Relaxed structures from a DFT study of Sb on Ge's site in GeSe2 (I-42d)

They can include metastable forms and reference structures, such as a clean host or a free molecule. Learned potentials proposed many of the starting structures, and made any amorphous part.

A periodic cell (Ge15SbSe32, charge +1), relaxed in r2SCAN+rVV10:
48
Lattice="-11.5864 0 0 0 -11.5864 0 -5.7932 -5.7932 9.6418" pbc="T T T"
Ge -5.794 -11.588 0.014
Ge -5.796 -5.791 0.002
Se -4.351 -10.148 1.215
Se -1.437 -7.253 1.185
Se -7.232 -7.249 1.2
Se -10.14 -4.341 1.194
Se -4.354 -4.345 1.205
Se -7.237 -1.449 1.211
Se -10.039 -10.067 1.319
Se -1.519 -1.521 1.295
Ge -5.79 -8.687 2.405
Ge -5.796 -2.903 2.41
Ge -11.584 -8.625 2.461
Ge -11.575 -2.957 2.46
Se -10.172 -13.047 3.634
Se -4.34 -13.048 3.608
Se -13.004 -10.12 3.618
Se -7.269 -10.123 3.586
Se -10.106 -7.205 3.633
Se -4.344 -7.25 3.617
Se -13.067 -4.371 3.622
Se -7.247 -4.336 3.619
Ge -8.689 -14.475 4.814
Ge -2.899 -14.479 4.825
Ge -8.692 -8.688 4.827
Ge -2.899 -8.695 4.811
Se -13.039 -13.038 6.024
Se -7.247 -13.047 6.039
Se -10.134 -10.136 6.023
Se -4.337 -10.12 6.041
Se -12.994 -7.288 6.007
Se -7.26 -7.209 6.009
Se -4.322 -4.386 6.002
Se -10.178 -4.305 6.008
Ge -14.48 -11.588 7.228
Ge -8.693 -11.584 7.228
Ge -14.414 -5.799 7.169
Ge -8.76 -5.795 7.169
Se -7.321 -15.835 8.308
Se -15.857 -7.319 8.341
Se -13.04 -15.947 8.443
Se -15.933 -13.021 8.432
Se -10.139 -13.019 8.435
Se -13.034 -10.15 8.431
Se -7.238 -10.144 8.424
Se -10.118 -7.231 8.462
Sb -5.792 -17.358 9.633
Ge -5.794 -11.582 9.631

A periodic cell (Ge15SbSe32, charge -1), relaxed in r2SCAN+rVV10:
48
Lattice="-11.5864 0 0 0 -11.5864 0 -5.7932 -5.7932 9.6418" pbc="T T T"
Ge -5.784 -5.783 0.041
Ge -5.799 -0.016 0.011
Sb -11.592 -11.565 0.565
Se -9.725 -9.559 1.067
Se -7.31 -7.313 1.107
Se -4.274 -4.248 1.128
Se -1.864 -1.989 1.073
Se -4.398 -10.155 1.246
Se -1.353 -7.207 1.201
Se -10.24 -4.378 1.219
Se -7.21 -1.456 1.247
Ge -5.85 -8.669 2.401
Ge -11.33 -8.513 2.38
Ge -11.848 -3.056 2.392
Ge -5.747 -2.91 2.422
Se -12.855 -10.078 3.421
Se -10.301 -13.13 3.483
Se -4.293 -7.223 3.474
Se -7.271 -4.385 3.498
Se -4.402 -13.097 3.774
Se -7.196 -10.068 3.754
Se -10.134 -7.087 3.845
Se -13.049 -4.49 3.848
Ge -2.805 -8.682 4.644
Ge -8.753 -2.929 4.677
Ge -8.672 -8.614 4.913
Ge -14.514 -2.976 4.922
Se -7.333 -13.012 5.827
Se -4.241 -10.107 5.862
Se -13.03 -13.063 6.023
Se -10.158 -10.096 6.031
Se -13.073 -7.278 6.011
Se -10.1 -4.331 6.049
Se -7.203 -7.22 6.146
Se -4.393 -4.377 6.152
Ge -8.752 -11.647 7.15
Ge -14.425 -11.522 7.162
Ge -14.558 -5.896 7.295
Ge -8.62 -5.706 7.301
Se -15.928 -12.957 8.278
Se -7.241 -10.212 8.261
Se -13.023 -16.013 8.374
Se -10.146 -13.049 8.441
Se -13.02 -10.118 8.439
Se -10.121 -7.188 8.404
Se -7.222 -15.876 8.544
Se -15.93 -7.284 8.59
Ge -5.797 -11.578 9.543

A periodic cell (Ge15SbSe32, atomic moments summing to 0.6 μB), relaxed in r2SCAN+rVV10:
48
Lattice="-11.5864 0 0 0 -11.5864 0 -5.7932 -5.7932 9.6418" pbc="T T T"
Ge -5.795 -11.601 0.044
Sb -11.58 -11.575 0.339
Se -9.889 -9.656 1.101
Se -1.71 -1.883 1.133
Se -4.359 -10.157 1.245
Se -7.231 -7.252 1.164
Se -1.414 -7.172 1.199
Se -10.184 -4.397 1.204
Se -4.348 -4.335 1.19
Se -7.238 -1.46 1.243
Ge -5.786 -8.661 2.407
Ge -11.464 -8.507 2.417
Ge -11.72 -3.06 2.425
Ge -5.801 -2.928 2.426
Se -10.271 -13.109 3.539
Se -12.891 -10.084 3.505
Se -4.274 -7.228 3.541
Se -7.297 -4.371 3.568
Se -4.384 -13.111 3.702
Se -7.208 -10.06 3.679
Se -10.112 -7.101 3.757
Se -13.069 -4.474 3.761
Ge -14.411 -8.69 4.723
Ge -8.745 -2.909 4.753
Ge -8.675 -8.622 4.866
Ge -14.503 -2.962 4.885
Se -7.3 -13.018 5.902
Se -4.282 -10.12 5.907
Se -13.035 -13.052 6.005
Se -10.137 -10.112 5.998
Se -13.026 -7.295 6.04
Se -7.232 -7.209 6.107
Se -4.365 -4.391 6.106
Se -10.148 -4.308 6.068
Ge -14.458 -11.558 7.166
Ge -8.716 -11.603 7.166
Ge -14.494 -5.862 7.255
Ge -8.684 -5.739 7.266
Se -15.934 -12.998 8.322
Se -7.229 -10.163 8.307
Se -13.032 -15.994 8.434
Se -10.133 -13.03 8.422
Se -13.035 -10.134 8.418
Se -10.126 -7.208 8.446
Se -7.261 -15.869 8.467
Se -15.897 -7.303 8.489
Ge -11.58 -11.577 9.617
Ge -5.796 -11.58 9.554

A periodic cell (Ge31SbSe64, charge +1), relaxed in r2SCAN+rVV10:
96
Lattice="0 -11.5864 -9.6418 -11.5864 0 -9.6418 11.5864 0 -9.6418" pbc="T T T"
Se -1.416 -10.104 -25.286
Ge -2.905 -8.687 -24.091
Se -4.338 -10.155 -22.911
Se 1.465 -10.127 -22.901
Se -1.456 -7.244 -22.899
Ge 2.898 -11.583 -21.694
Se -7.243 -10.157 -20.476
Se -1.448 -10.152 -20.492
Se 4.348 -10.143 -20.489
Se -4.342 -7.234 -20.505
Se 1.458 -7.236 -20.494
Se -1.436 -4.36 -20.503
Ge 5.78 -11.584 -19.274
Ge 0 -5.807 -19.294
Ge 5.797 -5.792 -19.265
Se -4.347 -10.13 -18.077
Se 1.439 -10.138 -18.077
Se 7.228 -10.149 -18.067
Se -7.234 -7.235 -18.097
Se -1.442 -7.236 -18.079
Se 4.355 -7.241 -18.068
Se -4.35 -4.351 -18.102
Se 1.434 -4.339 -18.092
Se -10.062 -10.061 -17.97
Se -1.524 -1.519 -17.967
Ge -5.794 -8.677 -16.89
Ge -0.002 -8.69 -16.878
Ge 5.795 -8.688 -16.868
Ge 5.795 -2.9 -16.867
Ge 11.584 -8.611 -16.806
Ge 0.006 -2.972 -16.807
Se -7.255 -10.107 -15.685
Se -1.457 -10.121 -15.669
Se 4.34 -10.126 -15.676
Se 7.249 -7.252 -15.671
Se -4.359 -7.232 -15.68
Se 1.431 -7.25 -15.658
Se -7.227 -4.357 -15.686
Se 4.338 -4.335 -15.672
Se -4.329 -1.483 -15.686
Se -10.104 -7.199 -15.637
Se -1.477 -4.388 -15.64
Se 1.416 -1.48 -15.64
Ge -2.913 -8.676 -14.485
Ge 2.9 -8.679 -14.476
Ge -8.667 -2.911 -14.487
Ge 2.91 -2.898 -14.451
Ge -8.675 -8.671 -14.441
Ge -2.906 -2.916 -14.442
Se 1.481 -10.172 -13.286
Se -4.389 -10.101 -13.286
Se 4.337 -7.248 -13.257
Se 1.46 -4.338 -13.255
Se 7.252 -4.335 -13.254
Se -7.193 -1.482 -13.292
Se -1.462 -1.457 -13.262
Se 4.341 -1.429 -13.27
Se -1.475 -7.253 -13.249
Se -7.228 -7.228 -13.248
Se -4.354 -4.356 -13.246
Se -10.105 -4.33 -13.246
Ge 2.979 -11.583 -12.124
Ge 2.899 -5.794 -12.062
Ge 8.689 -5.793 -12.061
Ge -2.896 -0.004 -12.052
Ge -8.674 -5.792 -12.04
Ge -2.907 -5.796 -12.042
Se -1.531 -10.066 -10.953
Se -10.057 -1.523 -10.96
Se 1.436 -7.226 -10.864
Se -1.457 -4.351 -10.85
Se 4.344 -4.356 -10.859
Se -4.346 -1.444 -10.85
Se 1.448 -1.436 -10.855
Se -4.351 -7.233 -10.835
Se -7.234 -4.352 -10.832
Se 7.242 -1.433 -10.839
Ge 0.005 -5.778 -9.652
Ge 5.796 -5.796 -9.663
Ge -5.775 -0.005 -9.632
Ge 0.002 -0.001 -9.642
Se -1.432 -7.243 -8.449
Se -4.349 -4.341 -8.429
Se 1.447 -4.347 -8.44
Se 4.35 -1.455 -8.433
Se -7.225 -1.437 -8.422
Se -1.436 -1.446 -8.432
Ge 5.797 -2.913 -7.25
Ge 0.004 -2.898 -7.236
Se -1.431 -4.338 -6.019
Se -4.34 -1.461 -6.03
Se 1.459 -1.467 -6.026
Ge -2.897 -2.907 -4.834
Se -1.479 -1.413 -3.647
Ge -2.976 -0.006 -2.481
Sb 0.003 -0.001 -0.002

A periodic cell (Ge31SbSe64, charge -1), relaxed in r2SCAN+rVV10:
96
Lattice="0 -11.5864 -9.6418 -11.5864 0 -9.6418 11.5864 0 -9.6418" pbc="T T T"
Se -1.235 -10.127 -25.517
Ge -2.776 -8.792 -24.275
Se -4.255 -10.181 -23.043
Se -1.441 -7.303 -23.015
Se 1.47 -10.098 -22.922
Ge 2.875 -11.58 -21.739
Ge 2.9 -5.773 -21.647
Se -7.201 -10.134 -20.589
Se -4.405 -7.272 -20.576
Se -1.488 -4.463 -20.623
Se -1.444 -10.152 -20.53
Se 4.334 -10.19 -20.489
Se 1.444 -7.256 -20.514
Ge -5.785 -11.535 -19.309
Ge -0.06 -5.859 -19.336
Ge 5.794 -5.797 -19.23
Sb 0.004 -0.006 -18.758
Se -9.747 -9.569 -18.268
Se -1.838 -2.026 -18.265
Se -7.296 -7.274 -18.175
Se -4.287 -4.319 -18.181
Se 7.221 -10.208 -18.091
Se -4.368 -10.095 -18.078
Se 1.414 -10.145 -18.086
Se -1.497 -7.309 -18.132
Se 4.345 -7.259 -18.052
Se 1.311 -4.439 -18.053
Ge -0.043 -8.707 -16.888
Ge 5.786 -8.744 -16.898
Ge -5.832 -8.644 -16.899
Ge -11.315 -8.536 -16.918
Ge -0.271 -3.062 -16.917
Ge -5.751 -2.953 -16.9
Se 1.234 -1.468 -15.876
Se 7.306 -7.337 -15.752
Se 4.281 -4.256 -15.755
Se 4.33 -10.155 -15.67
Se -1.479 -10.136 -15.662
Se 1.415 -7.269 -15.692
Se -4.344 -7.219 -15.715
Se -7.244 -4.377 -15.719
Se -7.2 -10.067 -15.598
Se -4.389 -1.53 -15.593
Se -10.119 -7.099 -15.464
Se -1.47 -4.497 -15.462
Ge 2.777 -2.802 -14.633
Ge -2.942 -8.689 -14.474
Ge 2.868 -8.706 -14.484
Ge -8.642 -2.908 -14.474
Ge -8.647 -8.612 -14.415
Ge -2.937 -2.982 -14.411
Se 4.327 -7.209 -13.365
Se 7.262 -4.385 -13.361
Se 1.443 -4.289 -13.369
Se 4.255 -1.409 -13.407
Se -4.333 -10.182 -13.28
Se -1.468 -1.494 -13.279
Se -7.252 -1.413 -13.283
Se 1.446 -10.134 -13.239
Se -1.49 -7.299 -13.219
Se -7.204 -7.216 -13.155
Se -4.383 -4.375 -13.151
Se -10.097 -4.298 -13.218
Ge 8.657 -5.902 -12.174
Ge 2.931 -5.697 -12.175
Ge -2.876 -0.015 -12.096
Ge -2.86 -11.571 -12.023
Ge -2.9 -5.823 -12.006
Ge -8.726 -0.026 -12.023
Se 1.487 -7.134 -10.984
Se 7.199 -1.463 -10.952
Se -1.447 -4.341 -10.869
Se 4.402 -4.326 -10.931
Se 1.44 -1.444 -10.894
Se -1.444 -10.167 -10.788
Se -10.141 -1.432 -10.791
Se -4.334 -1.406 -10.846
Se -4.307 -7.243 -10.737
Se -7.283 -4.352 -10.732
Ge 5.795 -5.798 -9.664
Ge 0.063 -5.737 -9.694
Ge 5.788 -0.061 -9.669
Ge 0.001 -0.005 -9.676
Se 1.503 -4.289 -8.493
Se -1.31 -7.152 -8.406
Se -4.343 -4.333 -8.414
Se 4.371 -1.498 -8.434
Se -7.221 -1.383 -8.444
Se -1.412 -1.449 -8.441
Ge -5.784 -2.85 -7.257
Ge 0.045 -2.894 -7.25
Se -1.418 -4.328 -6.058
Se 1.478 -1.465 -6.02
Se -4.327 -1.442 -6.026
Ge -2.865 -2.892 -4.842
Se -1.445 -1.461 -3.598

A periodic cell (Ge31SbSe64, atomic moments summing to 0.6 μB), relaxed in r2SCAN+rVV10:
96
Lattice="0 -11.5864 -9.6418 -11.5864 0 -9.6418 11.5864 0 -9.6418" pbc="T T T"
Se -1.305 -10.105 -25.403
Ge -2.841 -8.749 -24.179
Se -4.297 -10.176 -22.974
Se 1.474 -10.114 -22.915
Se -1.448 -7.286 -22.947
Ge 2.887 -11.579 -21.708
Ge 8.671 -11.58 -21.691
Ge 2.907 -5.782 -21.646
Se -1.445 -10.157 -20.506
Se 4.338 -10.17 -20.472
Se -7.222 -10.145 -20.509
Se -4.368 -7.26 -20.525
Se 1.455 -7.26 -20.498
Se -1.459 -4.432 -20.539
Ge -5.775 -11.561 -19.272
Ge -0.023 -5.856 -19.296
Ge 5.79 -5.8 -19.231
Sb 0.002 -0.005 -18.972
Se 7.217 -10.184 -18.057
Se -4.344 -10.111 -18.069
Se 1.433 -10.144 -18.074
Se -9.882 -9.719 -18.137
Se -1.471 -7.291 -18.094
Se -7.24 -7.242 -18.101
Se -4.346 -4.354 -18.1
Se -1.703 -1.873 -18.131
Se 4.346 -7.252 -18.039
Se 1.381 -4.425 -18.042
Ge -5.788 -8.66 -16.871
Ge -0.021 -8.712 -16.868
Ge 5.783 -8.722 -16.865
Ge -5.8 -2.938 -16.87
Ge -11.447 -8.54 -16.844
Ge -0.138 -3.055 -16.84
Se 1.306 -1.486 -15.761
Se 4.332 -10.147 -15.653
Se 1.424 -7.273 -15.661
Se 7.275 -7.299 -15.699
Se -4.325 -7.229 -15.677
Se -7.267 -4.37 -15.68
Se 4.306 -4.297 -15.703
Se -7.201 -10.081 -15.613
Se -1.465 -10.139 -15.648
Se -4.39 -1.515 -15.61
Se -10.101 -7.122 -15.513
Se -1.487 -4.473 -15.513
Ge -2.922 -8.698 -14.454
Ge 2.882 -8.702 -14.458
Ge -8.666 -2.899 -14.454
Ge 2.843 -2.843 -14.538
Ge -8.647 -8.635 -14.415
Ge -2.938 -2.958 -14.414
Se -4.368 -10.155 -13.27
Se 4.329 -7.226 -13.298
Se 7.258 -4.368 -13.297
Se 1.451 -4.304 -13.301
Se -1.474 -1.476 -13.276
Se -7.22 -1.442 -13.271
Se 4.298 -1.414 -13.337
Se 1.461 -10.148 -13.228
Se -1.485 -7.289 -13.201
Se -7.209 -7.221 -13.176
Se -4.379 -4.37 -13.174
Se -10.104 -4.305 -13.199
Ge 8.678 -5.853 -12.109
Ge 2.91 -5.742 -12.108
Ge -2.887 -0.014 -12.066
Ge -2.912 -5.815 -12.005
Ge -8.67 -0.017 -12.049
Se 1.456 -7.164 -10.902
Se -1.462 -4.336 -10.854
Se 4.368 -4.338 -10.878
Se -10.098 -1.474 -10.851
Se 1.441 -1.435 -10.868
Se 7.219 -1.449 -10.868
Se -1.49 -10.123 -10.846
Se -4.329 -7.247 -10.76
Se -7.265 -4.351 -10.755
Se -4.34 -1.425 -10.834
Ge 5.795 -5.8 -9.667
Ge 0.024 -5.738 -9.658
Ge 0.001 -0.002 -9.646
Ge 5.776 -0.033 -9.628
Se 1.47 -4.3 -8.459
Se -1.379 -7.167 -8.401
Se -4.351 -4.343 -8.405
Se 4.345 -1.48 -8.421
Se -7.217 -1.408 -8.416
Se -1.433 -1.444 -8.43
Ge -5.786 -2.876 -7.226
Ge 0.02 -2.884 -7.23
Se -1.428 -4.323 -6.027
Se -4.334 -1.451 -6.013
Se 1.46 -1.458 -6.004
Ge -2.88 -2.894 -4.818
Se -1.46 -1.444 -3.593

A periodic cell (Ge15SbSe32, charge +1), relaxed in HSE06:
48
Lattice="-11.5864 0 0 0 -11.5864 0 -5.7932 -5.7932 9.6418" pbc="T T T"
Ge -5.795 -11.587 0.018
Ge -5.797 -5.79 0
Se -4.364 -10.146 1.217
Se -1.426 -7.256 1.18
Se -7.219 -7.248 1.196
Se -10.155 -4.342 1.191
Se -4.372 -4.348 1.21
Se -7.226 -1.454 1.206
Se -10.078 -10.067 1.298
Se -1.499 -1.524 1.28
Ge -5.79 -8.683 2.406
Ge -5.8 -2.903 2.41
Ge -11.591 -8.618 2.464
Ge -11.574 -2.96 2.459
Se -10.167 -13.059 3.623
Se -4.35 -13.06 3.614
Se -13.001 -10.108 3.619
Se -7.246 -10.105 3.611
Se -4.334 -7.264 3.609
Se -10.099 -7.221 3.628
Se -13.071 -4.347 3.623
Se -7.25 -4.32 3.62
Ge -8.69 -14.471 4.815
Ge -2.91 -14.477 4.83
Ge -8.684 -8.687 4.832
Ge -2.902 -8.702 4.808
Se -13.054 -13.048 6.027
Se -7.266 -13.029 6.024
Se -10.122 -10.131 6.021
Se -4.322 -10.147 6.015
Se -13.019 -7.292 6.014
Se -7.266 -7.211 6.019
Se -4.318 -4.385 6.009
Se -10.159 -4.31 6.011
Ge -14.477 -11.591 7.224
Ge -8.697 -11.578 7.226
Ge -14.409 -5.787 7.168
Ge -8.76 -5.8 7.171
Se -7.313 -15.871 8.335
Se -13.032 -15.955 8.441
Se -15.928 -13.008 8.434
Se -10.133 -13.002 8.439
Se -13.032 -10.163 8.425
Se -7.237 -10.156 8.424
Se -15.853 -7.283 8.356
Se -10.123 -7.214 8.461
Sb -5.795 -17.367 9.64
Ge -5.795 -11.583 9.627

A periodic cell (Ge15SbSe32, net moment 1 μB), relaxed in HSE06:
48
Lattice="-11.5864 0 0 0 -11.5864 0 -5.7932 -5.7932 9.6418" pbc="T T T"
Ge -5.799 -11.598 0.042
Sb -11.586 -11.571 0.322
Se -9.903 -9.699 1.126
Se -4.368 -10.151 1.235
Se -7.221 -7.255 1.169
Se -1.405 -7.191 1.187
Se -10.189 -4.385 1.198
Se -4.365 -4.337 1.193
Se -1.689 -1.857 1.159
Se -7.231 -1.461 1.234
Ge -5.78 -8.66 2.406
Ge -11.462 -8.514 2.411
Ge -11.715 -3.059 2.426
Ge -5.811 -2.928 2.422
Se -10.267 -13.128 3.543
Se -12.896 -10.052 3.514
Se -4.275 -7.239 3.546
Se -7.298 -4.352 3.579
Se -4.387 -13.123 3.689
Se -7.202 -10.043 3.681
Se -10.115 -7.116 3.75
Se -13.062 -4.459 3.764
Ge -14.423 -8.691 4.733
Ge -8.745 -2.904 4.761
Ge -8.679 -8.624 4.861
Ge -14.505 -2.958 4.874
Se -7.306 -13.02 5.911
Se -4.274 -10.135 5.912
Se -13.052 -13.056 6.004
Se -10.126 -10.115 5.993
Se -13.032 -7.295 6.029
Se -7.248 -7.213 6.1
Se -4.343 -4.39 6.099
Se -10.139 -4.319 6.053
Ge -14.465 -11.568 7.172
Ge -8.707 -11.593 7.165
Ge -14.479 -5.857 7.244
Ge -8.694 -5.748 7.258
Se -15.937 -12.987 8.339
Se -7.228 -10.17 8.321
Se -13.031 -15.999 8.432
Se -7.253 -15.897 8.448
Se -10.13 -13.001 8.42
Se -13.033 -10.157 8.415
Se -15.901 -7.263 8.483
Se -10.121 -7.195 8.463
Ge -11.585 -11.58 9.625
Ge -5.796 -11.577 9.566

A periodic cell (Ge15SbSe32, charge -1), relaxed in HSE06:
48
Lattice="-11.5864 0 0 0 -11.5864 0 -5.7932 -5.7932 9.6418" pbc="T T T"
Ge -5.787 -5.785 0.021
Ge -5.8 -0.012 0.016
Sb -11.599 -11.559 0.576
Se -9.761 -9.544 1.048
Se -7.267 -7.291 1.118
Se -4.316 -4.282 1.136
Se -1.827 -2.014 1.063
Se -4.396 -10.146 1.233
Se -1.353 -7.202 1.194
Se -10.24 -4.383 1.214
Se -7.209 -1.464 1.23
Ge -5.822 -8.661 2.398
Ge -11.337 -8.502 2.369
Ge -11.84 -3.068 2.387
Ge -5.77 -2.919 2.413
Se -12.852 -10.046 3.431
Se -10.306 -13.154 3.487
Se -4.282 -7.235 3.493
Se -7.284 -4.362 3.52
Se -4.392 -13.123 3.736
Se -7.198 -10.037 3.729
Se -10.146 -7.094 3.846
Se -13.036 -4.484 3.858
Ge -2.803 -8.684 4.655
Ge -8.765 -2.923 4.694
Ge -8.675 -8.604 4.896
Ge -14.511 -2.979 4.903
Se -7.342 -13.023 5.845
Se -4.235 -10.122 5.851
Se -13.057 -13.06 6.016
Se -10.129 -10.105 6.013
Se -13.091 -7.284 6.027
Se -7.224 -7.226 6.148
Se -4.369 -4.373 6.147
Se -10.087 -4.343 6.055
Ge -8.728 -11.629 7.151
Ge -14.448 -11.534 7.16
Ge -14.551 -5.882 7.306
Ge -8.628 -5.721 7.314
Se -15.932 -12.961 8.288
Se -7.234 -10.202 8.27
Se -13.024 -16.011 8.39
Se -10.141 -13.017 8.433
Se -13.022 -10.148 8.429
Se -10.122 -7.185 8.431
Se -7.208 -15.911 8.545
Se -15.937 -7.232 8.609
Ge -5.796 -11.577 9.543

A periodic cell (Ge15SbSe32, charge +1), relaxed in DD-RSH-CAM:
48
Lattice="-11.5864 0 0 0 -11.5864 0 -5.7932 -5.7932 9.6418" pbc="T T T"
Ge -5.794 -11.588 0.016
Se -4.373 -10.145 1.219
Se -1.418 -7.256 1.176
Se -7.212 -7.247 1.193
Se -10.163 -4.342 1.192
Se -4.383 -4.348 1.211
Se -7.22 -1.453 1.205
Se -10.094 -10.069 1.301
Se -1.49 -1.518 1.282
Ge -5.792 -8.682 2.408
Ge -5.8 -2.9 2.414
Ge -11.593 -8.617 2.468
Ge -11.572 -2.955 2.459
Se -10.167 -13.062 3.627
Se -4.344 -13.065 3.616
Se -13.001 -10.112 3.616
Se -7.246 -10.103 3.611
Se -4.337 -7.269 3.612
Se -10.101 -7.224 3.631
Se -13.066 -4.342 3.622
Se -7.247 -4.319 3.619
Ge -8.689 -14.474 4.811
Ge -2.907 -14.481 4.83
Ge -8.684 -8.686 4.83
Ge -2.896 -8.702 4.802
Se -13.066 -13.044 6.028
Se -7.278 -13.034 6.029
Se -10.114 -10.133 6.017
Se -4.313 -10.139 6.018
Se -13.025 -7.29 6.013
Se -7.273 -7.21 6.018
Se -4.315 -4.386 6.007
Se -10.156 -4.309 6.006
Ge -14.48 -11.588 7.23
Ge -8.697 -11.576 7.231
Ge -14.411 -5.786 7.169
Ge -8.76 -5.797 7.17
Se -7.308 -15.88 8.331
Se -13.033 -15.962 8.444
Se -15.927 -13.008 8.434
Se -10.131 -13.003 8.438
Se -13.032 -10.165 8.428
Se -7.237 -10.159 8.428
Se -15.856 -7.276 8.351
Se -10.118 -7.209 8.461
Sb -5.794 -17.369 9.637
Ge -11.588 -11.584 9.636
Ge -5.792 -11.583 9.625

A periodic cell (Ge15SbSe32, net moment 1 μB), relaxed in DD-RSH-CAM:
48
Lattice="-11.5864 0 0 0 -11.5864 0 -5.7932 -5.7932 9.6418" pbc="T T T"
Ge -5.798 -11.598 0.035
Sb -11.586 -11.572 0.319
Se -9.912 -9.699 1.124
Se -4.38 -10.15 1.235
Se -7.21 -7.254 1.169
Se -1.395 -7.19 1.187
Se -10.2 -4.387 1.2
Se -4.378 -4.338 1.194
Se -1.682 -1.859 1.155
Se -7.221 -1.461 1.232
Ge -5.78 -8.659 2.413
Ge -11.462 -8.514 2.415
Ge -11.715 -3.057 2.431
Ge -5.812 -2.927 2.428
Se -10.268 -13.127 3.543
Se -12.895 -10.053 3.513
Se -4.274 -7.238 3.548
Se -7.298 -4.353 3.58
Se -4.385 -13.123 3.688
Se -7.202 -10.044 3.68
Se -10.115 -7.115 3.748
Se -13.062 -4.46 3.762
Ge -14.421 -8.691 4.728
Ge -8.746 -2.904 4.756
Ge -8.678 -8.624 4.854
Ge -14.504 -2.958 4.867
Se -7.317 -13.02 5.912
Se -4.264 -10.135 5.912
Se -13.064 -13.057 6.006
Se -10.115 -10.114 5.992
Se -13.045 -7.295 6.031
Se -7.259 -7.213 6.099
Se -4.334 -4.39 6.098
Se -10.128 -4.319 6.052
Ge -14.465 -11.567 7.177
Ge -8.707 -11.592 7.171
Ge -14.48 -5.854 7.251
Ge -8.694 -5.748 7.264
Se -15.937 -12.987 8.337
Se -7.227 -10.17 8.32
Se -13.032 -15.996 8.434
Se -10.129 -13.002 8.42
Se -13.033 -10.156 8.415
Se -7.252 -15.899 8.451
Se -15.901 -7.26 8.487
Se -10.12 -7.197 8.464
Ge -11.585 -11.581 9.618
Ge -5.796 -11.577 9.559

A periodic cell (Ge15SbSe32, charge -1), relaxed in DD-RSH-CAM:
48
Lattice="-11.5864 0 0 0 -11.5864 0 -5.7932 -5.7932 9.6418" pbc="T T T"
Ge -5.8 -11.599 0.022
Ge -5.788 -5.788 0.002
Sb -11.597 -11.558 0.578
Se -9.781 -9.533 1.046
Se -7.257 -7.278 1.122
Se -4.334 -4.296 1.142
Se -1.81 -2.027 1.06
Se -4.399 -10.149 1.24
Se -1.353 -7.188 1.201
Se -10.235 -4.397 1.222
Se -7.207 -1.459 1.238
Ge -5.816 -8.654 2.396
Ge -11.349 -8.498 2.376
Ge -11.827 -3.073 2.388
Ge -5.777 -2.923 2.415
Se -12.855 -10.047 3.441
Se -10.304 -13.16 3.502
Se -4.279 -7.241 3.504
Se -7.287 -4.361 3.527
Se -4.387 -13.134 3.726
Se -7.201 -10.028 3.715
Se -10.144 -7.096 3.842
Se -13.031 -4.482 3.855
Ge -14.382 -8.68 4.667
Ge -8.768 -2.93 4.707
Ge -8.673 -8.602 4.892
Ge -14.51 -2.985 4.899
Se -7.343 -13.03 5.85
Se -4.233 -10.115 5.853
Se -13.055 -13.062 6
Se -10.13 -10.106 5.996
Se -13.097 -7.284 6.052
Se -7.223 -7.228 6.142
Se -4.375 -4.371 6.141
Se -10.093 -4.346 6.067
Ge -8.726 -11.622 7.137
Ge -14.446 -11.54 7.143
Ge -14.56 -5.871 7.309
Ge -8.622 -5.722 7.307
Se -15.936 -12.945 8.28
Se -7.231 -10.213 8.264
Se -13.021 -16.018 8.393
Se -10.133 -13.01 8.423
Se -13.03 -10.153 8.421
Se -10.122 -7.17 8.427
Se -7.216 -15.908 8.544
Se -15.928 -7.239 8.611
Ge -5.796 -11.575 9.547

A periodic cell (Ge15SbSe32, net moment 1 μB), relaxed in DD-RSH-CAM:
48
Lattice="-11.5864 0 0 0 -11.5864 0 -5.7932 -5.7932 9.6418" pbc="T T T"
Ge -5.793 -5.792 0.031
Ge -5.782 -11.585 0.074
Se -10.112 -10.115 1.194
Se -7.206 -7.256 1.222
Se -1.398 -7.26 1.188
Se -10.209 -4.348 1.202
Se -4.376 -4.346 1.234
Se -1.489 -1.47 1.189
Se -4.38 -10.153 1.317
Se -7.187 -1.44 1.305
Ge -11.539 -8.685 2.396
Ge -11.646 -2.898 2.394
Ge -5.798 -8.677 2.475
Ge -5.782 -2.914 2.479
Se -10.172 -13.044 3.535
Se -12.995 -10.127 3.56
Se -4.317 -7.261 3.638
Se -10.093 -7.238 3.587
Se -13.067 -4.344 3.604
Se -4.353 -13.105 3.728
Se -7.237 -10.069 3.722
Se -7.261 -4.324 3.651
Ge -14.424 -8.706 4.784
Ge -8.755 -2.878 4.776
Ge -8.695 -8.629 4.878
Ge -14.484 -2.958 4.89
Se -12.921 -7.275 5.897
Se -10.251 -4.316 5.894
Se -7.343 -12.996 5.965
Se -4.255 -10.171 5.975
Se -13.041 -13.104 6.078
Se -10.137 -10.074 6.061
Se -7.331 -7.117 6.095
Se -4.252 -4.478 6.113
Ge -14.455 -11.606 7.228
Ge -8.725 -11.562 7.223
Ge -14.311 -5.914 7.225
Ge -8.849 -5.672 7.212
Se -12.98 -15.983 8.45
Se -15.933 -13.01 8.413
Se -13.025 -10.178 8.444
Se -7.243 -10.159 8.406
Se -10.173 -7.188 8.445
Se -7.654 -15.694 8.464
Se -10.141 -12.993 8.451
Se -15.493 -7.474 8.5
Sb -5.794 -5.792 9.332
Ge -5.803 -11.588 9.604
